Crystal record: TiZn2Sb (I-4m2)

This crystal was derived from ZrZn2Sb (I-4m2) by replacing Zr by Ti.

How was it computed?
Structure relaxed by r2SCAN in our DFT code. Relaxed separately: PBEsol (our DFT code).

Computing times, on virtual CPUs of a shared AMD EPYC server
Method | k-points | One run
r2SCAN (our DFT code) | 9×9×9 | 38 s on 1 CPU
PBEsol (our DFT code) | 9×9×9 | 22 s on 1 CPU
OFR2 (VASP) | 9×9×9 | not given
rSCAN (GPAW) | 9×9×9 | not given
HSE06 (our DFT code) | 7×7×7 | 54 s on 2 CPUs
M06-SX (VASP) | 8×8×8 | not given
PBEsol+DMFT (w2dynamics) | 14×14×14 | not given
One run is the wall time to compute the 4-atom cell from scratch, at fixed geometry with those k-points, plus any analysis of its bands, orbitals and charges, which differs between methods. M06-SX (VASP) takes its exact exchange from every second k-point along each axis. DMFT's k-points and times are for primitive cells, which can have fewer atoms, and one run covers its bands and all the iterations of its loop.

The plasma energy is the unscreened one, from the bands' slopes on the Fermi surface, which was sampled on a fine grid of its own, and not on the k-mesh. It is not the plasmon's energy, which is shifted by transitions between bands. Among metals that have been measured, Drude fits to optical data mostly come within 10% of such values for simple and noble metals. They are up to about 40% lower for transition metals and their compounds, and lower still for strongly correlated ones. The mean over directions is a root mean square. The resistivity is only the part that phonons cause in a perfect, ordered crystal, by the Boltzmann equation with harmonic phonons and no thermal expansion. In tests, half of 74 compounds measured 1.1 to 2 times r2SCAN's value, or 1.2 to 2.1 times PBEsol's, in part from their defects. A quarter measured more, carbides often several times as much, and a few about a third less than was computed. The mean over directions is the inverse of the mean conductivity, and is near a polycrystal's value.

Where are the atoms?
The crystal is tetragonal (I-4m2). Its primitive cell in extended XYZ format, in Å:
4
Lattice="-3.9186 0 0 0 3.9186 0 1.9593 -1.9593 -4.4143" pbc="T T T"
Zn -1.959 1.959 0
Zn 0 1.959 -2.207
Ti 0 0 0
Sb -1.959 0 -2.207

What is known of its stability?
At 0 K, r2SCAN finds no imaginary vibration in a supercell of 256 atoms.

What does the calculation predict?
Property | Method and value
Formation energy (eV/atom) | r2SCAN gives −0.190, PBEsol gives −0.211
Volume per atom (Å³) | r2SCAN gives 16.95, PBEsol gives 16.59
Resistivity from phonons at 300 K (mean over directions), in μΩ cm | r2SCAN gives 27.7, PBEsol gives 24.1
Drude plasma energy (mean over directions), in eV | r2SCAN gives 3.83, PBEsol gives 3.77

It has no band gap in r2SCAN, and the states at the Fermi level are mainly Ti d. It has none in HSE06 or M06-SX either. Dynamical mean-field theory (PBEsol+DMFT in w2dynamics; U = 3.7 eV and J = 0.57 eV on Ti d; a static U of 2 eV on Sb p) describes the paramagnet at 600 K. Such results depend on U and J, and some true Mott insulators stay metals. The paramagnet is a Fermi liquid. It has a mass enhancement of 1.2 and no large unscreened d moment.